Relaxed structures: Ga2Te2ClBr

The Cl and Br atoms of Ga2Te2ClBr were arranged in different patterns on the sites that they share. All patterns used one cell of 24 atoms with 8 of these sites, and the atoms and the lattice relaxed.

Ga2Te2ClBr (P1), Cm order, relaxed in r2SCAN+D3(BJ):
24
Lattice="7.0664 2.0368 6.3723 -7.5104 6.0998 -0.0982 -7.9618 -2.0387 6.1779" pbc="T T T"
Ga -7.362 6.098 0.078
Ga -2.464 2.035 0.639
Te -7.578 4.064 1.757
Te -0.065 2.033 1.855
Cl -4.109 2.037 2.04
Br -6.063 2.027 4.855
Br -6.061 6.095 4.854
Br 1.451 4.064 4.952
Te -10.212 2.03 5.14
Te -2.7 -0.001 5.238
Te -2.698 4.068 5.237
Te 4.814 2.037 5.335
Ga -7.811 2.028 6.353
Ga -7.81 6.097 6.353
Ga -0.297 4.066 6.45
Ga -10.424 4.065 6.817
Ga -2.912 2.034 6.914
Ga -2.91 6.102 6.914
Te -8.025 4.063 8.032
Te -0.513 2.032 8.13
Cl -12.069 4.067 8.218
Cl -4.557 2.036 8.315
Cl -4.555 6.105 8.315
Br -6.509 6.094 11.129

Ga2Te2ClBr (P1), Cm order, relaxed in rVV10:
24
Lattice="7.0554 2.0697 6.2043 -7.5498 6.2017 -0.0399 -8.0497 -2.0713 6.126" pbc="T T T"
Ga -7.391 6.201 0.151
Ga -2.494 2.068 0.628
Te -0.064 2.067 1.907
Te -7.615 4.133 1.867
Cl -4.171 2.069 2.065
Br -6.102 2.063 4.781
Br 1.451 4.134 4.82
Br -6.1 6.199 4.78
Te -10.325 2.065 5.04
Te -2.773 -0.001 5.08
Te 4.779 2.069 5.119
Te -2.772 4.135 5.079
Ga -7.89 2.064 6.316
Ga -7.888 6.2 6.316
Ga -0.337 4.135 6.355
Ga -2.991 2.067 6.793
Ga -10.542 4.133 6.754
Ga -2.99 6.203 6.793
Te -8.112 4.132 8.033
Te -0.561 2.067 8.072
Cl -4.668 2.068 8.23
Cl -12.219 4.134 8.19
Cl -4.667 6.204 8.23
Br -6.597 6.199 10.945

Ga2Te2ClBr (P1), Cm order, relaxed in r2SCAN+D4:
24
Lattice="7.0746 2.0378 6.4038 -7.5228 6.1088 -0.0965 -7.9744 -2.0388 6.2119" pbc="T T T"
Ga -7.375 6.108 0.076
Ga -2.467 2.037 0.648
Te -7.585 4.071 1.755
Te -0.061 2.036 1.852
Cl -4.11 2.038 2.052
Br -6.08 2.033 4.881
Br -6.079 6.107 4.881
Br 1.444 4.072 4.977
Te -10.234 2.035 5.183
Te -2.71 -0.001 5.279
Te -2.709 4.073 5.279
Te 4.815 2.038 5.375
Ga -7.826 2.034 6.384
Ga -7.825 6.108 6.384
Ga -0.301 4.072 6.48
Ga -10.441 4.072 6.86
Ga -2.917 2.036 6.956
Ga -2.916 6.11 6.956
Te -8.035 4.071 8.063
Te -0.511 2.036 8.159
Cl -12.084 4.073 8.263
Cl -4.56 2.037 8.36
Cl -4.559 6.111 8.359
Br -6.529 6.106 11.189

Ga2Te2ClBr (P-1), P-1 order with 100% unlike pairs, relaxed in r2SCAN+D3(BJ):
{"group": "P-1", "cell": {"a": 6.292, "b": 7.784, "c": 8.133, "alpha": 105.16, "beta": 90.01, "gamma": 93.2}, "sites": [["Br", "2i", 0.2182, 0.3893, 0.2229], ["Cl", "2i", 0.234, 0.3778, 0.7191], ["Ga", "2i", 0.4598, 0.1719, 0.6677], ["Ga", "2i", 0.461, 0.1714, 0.1682], ["Te", "2i", 0.2714, 0.8415, 0.5847], ["Te", "2i", 0.2726, 0.8406, 0.0856]]}

Ga2Te2ClBr (P-1), P-1 order with 100% unlike pairs, relaxed in rVV10:
{"group": "P-1", "cell": {"a": 6.188, "b": 7.827, "c": 8.269, "alpha": 105.33, "beta": 90.01, "gamma": 94.2}, "sites": [["Br", "2i", 0.2133, 0.393, 0.2235], ["Cl", "2i", 0.2285, 0.3804, 0.7201], ["Ga", "2i", 0.4618, 0.173, 0.668], ["Ga", "2i", 0.4649, 0.1736, 0.1687], ["Te", "2i", 0.2576, 0.8371, 0.5831], ["Te", "2i", 0.2591, 0.8376, 0.0854]]}

Ga2Te2ClBr (P-1), P-1 order with 100% unlike pairs, relaxed in r2SCAN+D4:
{"group": "P-1", "cell": {"a": 6.325, "b": 7.796, "c": 8.143, "alpha": 105.16, "beta": 90.01, "gamma": 93.2}, "sites": [["Br", "2i", 0.2181, 0.3885, 0.2228], ["Cl", "2i", 0.2342, 0.3771, 0.7189], ["Ga", "2i", 0.4592, 0.1717, 0.6677], ["Ga", "2i", 0.4601, 0.1712, 0.1681], ["Te", "2i", 0.2735, 0.841, 0.5847], ["Te", "2i", 0.2746, 0.8401, 0.0854]]}

Ga2Te2ClBr (P1), P1 order, relaxed in rVV10:
24
Lattice="7.0096 2.0696 6.2052 -7.5289 6.1985 -0.0072 -8.0577 -2.0744 6.1963" pbc="T T T"
Ga -7.378 6.188 0.171
Ga -2.471 2.058 0.625
Te -0.044 2.037 1.918
Te -7.61 4.134 1.902
Br -4.248 2.06 2.171
Br 1.372 4.121 4.816
Br -6.138 2.069 4.889
Cl -6.213 6.179 4.919
Te -10.338 2.083 5.147
Te 4.719 2.063 5.116
Te -2.85 4.139 5.148
Te -2.808 -0.019 5.153
Ga -7.914 2.062 6.434
Ga -0.394 4.138 6.38
Ga -7.879 6.187 6.367
Ga -3.044 6.213 6.85
Ga -3.024 2.061 6.856
Ga -10.562 4.134 6.888
Te -0.573 2.063 8.087
Te -8.105 4.147 8.122
Cl -4.677 2.066 8.321
Cl -12.231 4.133 8.335
Cl -4.721 6.219 8.282
Br -6.632 6.192 11.043

Ga2Te2ClBr (P1), P1 order, relaxed in r2SCAN+D4:
24
Lattice="7.0557 2.0358 6.4002 -7.5204 6.1079 -0.0766 -7.9855 -2.0364 6.2475" pbc="T T T"
Ga -7.384 6.102 0.089
Ga -2.455 2.027 0.644
Te -7.597 4.072 1.777
Te -0.05 2.016 1.861
Br -4.198 2.028 2.149
Br -6.112 2.056 4.954
Br 1.389 4.055 4.973
Cl -6.188 6.096 5.014
Te -10.254 2.05 5.245
Te -2.726 -0.009 5.319
Te -2.76 4.077 5.312
Te 4.781 2.033 5.361
Ga -7.828 6.1 6.422
Ga -7.853 2.041 6.461
Ga -0.343 4.073 6.494
Ga -10.467 4.078 6.939
Ga -2.944 2.036 6.987
Ga -2.957 6.116 6.982
Te -8.05 4.082 8.127
Te -0.529 2.036 8.171
Cl -12.107 4.084 8.344
Cl -4.572 2.036 8.409
Cl -4.604 6.113 8.379
Br -6.561 6.106 11.241

Ga2Te2ClBr (P-1), P-1 order with 50% unlike pairs, relaxed in rVV10:
{"group": "P-1", "cell": {"a": 9.569, "b": 9.759, "c": 10.353, "alpha": 61.98, "beta": 79.71, "gamma": 64.75}, "sites": [["Br", "2i", 0.1861, 0.9312, 0.5973], ["Br", "2i", 0.4278, 0.6844, 0.3513], ["Cl", "2i", 0.0619, 0.8197, 0.1579], ["Cl", "2i", 0.3216, 0.5661, 0.9017], ["Ga", "2i", 0.1048, 0.5723, 0.3499], ["Ga", "2i", 0.1397, 0.1932, 0.3893], ["Ga", "2i", 0.3573, 0.3223, 0.0961], ["Ga", "2i", 0.3873, 0.9437, 0.1422], ["Te", "2i", 0.1214, 0.542, 0.6208], ["Te", "2i", 0.127, 0.2142, 0.1215], ["Te", "2i", 0.3661, 0.3073, 0.3607], ["Te", "2i", 0.3821, 0.949, 0.8812]]}

Ga2Te2ClBr (P-1), P-1 order with 50% unlike pairs, relaxed in r2SCAN+D4:
{"group": "P-1", "cell": {"a": 9.688, "b": 9.727, "c": 10.327, "alpha": 78.11, "beta": 62.13, "gamma": 64.26}, "sites": [["Br", "2i", 0.1856, 0.9292, 0.8463], ["Br", "2i", 0.4345, 0.684, 0.0957], ["Cl", "2i", 0.0598, 0.8223, 0.4092], ["Cl", "2i", 0.3106, 0.5666, 0.6617], ["Ga", "2i", 0.0699, 0.6045, 0.8504], ["Ga", "2i", 0.1799, 0.1437, 0.4019], ["Ga", "2i", 0.3099, 0.3568, 0.1072], ["Ga", "2i", 0.4408, 0.8913, 0.6443], ["Te", "2i", 0.0481, 0.6112, 0.115], ["Te", "2i", 0.1922, 0.141, 0.1413], ["Te", "2i", 0.2938, 0.3622, 0.3698], ["Te", "2i", 0.4462, 0.8901, 0.3864]]}
